Computed properties of CoMn2TaO6 (P1)

CoMn2TaO6 was derived from MgMn2NbO6 (P1) by replacing Mg by Co, then replacing Nb by Ta.

Our DFT code relaxed the cell in PBEsol, with our DFT code's soft PAW datasets, plane waves to 420 eV, Gaussian smearing of 0.1 eV. That geometry also served for the hybrid HSE06 (VASP). A copy was also relaxed with the machine-learned potential SevenNet-0.

Computing times, on virtual CPUs of a shared AMD EPYC server
Method | k-points | One run
PBEsol (our DFT code) | 8×9×7 | 2.9 min on 2 CPUs
r2SCAN (VASP) | 8×9×7 | not given
TM (VASP) | 8×9×7 | not given
r2SCANh (VASP) | 3×3×3 | not given
HSE06 (our DFT code) | 8×9×7 | 3 min on 16 CPUs
HSE06 (VASP) | 4×5×4 | not given
SevenNet-0 | n/a | under 1 s on 1 CPU
PBEsol+DMFT (w2dynamics) | 8×8×8 | not given
One run is the wall time to compute the 10-atom cell from scratch, at fixed geometry with those k-points, plus any analysis of its bands, orbitals and charges, which differs between methods. Semilocal runs correct the energies, forces and stresses of r2SCANh (VASP) for a coarse k-mesh, and a single run's time leaves them out. DMFT's k-points and times are for primitive cells, which can have fewer atoms, and one run covers its bands and all the iterations of its loop.

The formation energy's elemental references include antiferromagnetic fcc Mn. Bulk CoMn2TaO6 was computed with one antiparallel order, which can lower its symmetry. At its relaxed geometry under PBEsol, the parallel order ends about 80 meV per magnetic atom higher, and no other order was tried.

data_CoMn2TaO6
_symmetry_space_group_name_H-M 'P1'
_symmetry_Int_Tables_number 1
_cell_length_a 4.997
_cell_length_b 5.087
_cell_length_c 5.463
_cell_angle_alpha 116.84
_cell_angle_beta 90.12
_cell_angle_gamma 117.75
loop_
_atom_site_label
_atom_site_fract_x
_atom_site_fract_y
_atom_site_fract_z
O1 0.3872 0.1961 0.331
O2 0.8921 0.4826 0.7947
O3 0.7495 0.8636 0.2906
O4 0.276 0.2034 0.8042
O5 0.111 0.5369 0.3475
O6 0.6034 0.9195 0.8259
Co1 0.9855 0.9765 0.9969
Mn1 0.1918 0.4009 0.6155
Mn2 0.6942 0.3997 0.1243
Ta1 0.4927 0.9897 0.5175

At 0 K, PBEsol finds no imaginary vibration at the zone centre.

Property | PBEsol | HSE06 | SevenNet-0
Band gap (eV) | 0.00 | 1.71 | n/a
Formation energy (eV/atom) | −1.785 | n/a | n/a
Spin moment per atom (μB) | 0.20 | 0.20 | n/a
Volume per atom (Å³) | 10.56 | n/a | 11.60
Bulk modulus (GPa) | 146 | n/a | 121

It has no band gap in PBEsol. Dynamical mean-field theory (PBEsol+DMFT in w2dynamics; U = 8.1 eV and J = 0.88 eV on Co d; U = 6.8 eV and J = 0.76 eV on Mn d; a static U of 8 eV on O p) describes the paramagnet at 600 K. Such results depend on U and J, and a gap is typically 0.6 eV off. The paramagnet is an insulator, whose states are 69% Co and Mn d just below the gap and 58% just above. It has a gap of about 2.2 eV and unscreened d moments of up to 4.7 μB. These are doubtful, since the loop parted the Mn sites' d counts by 0.5 electrons, which may be an artefact of its fixed density.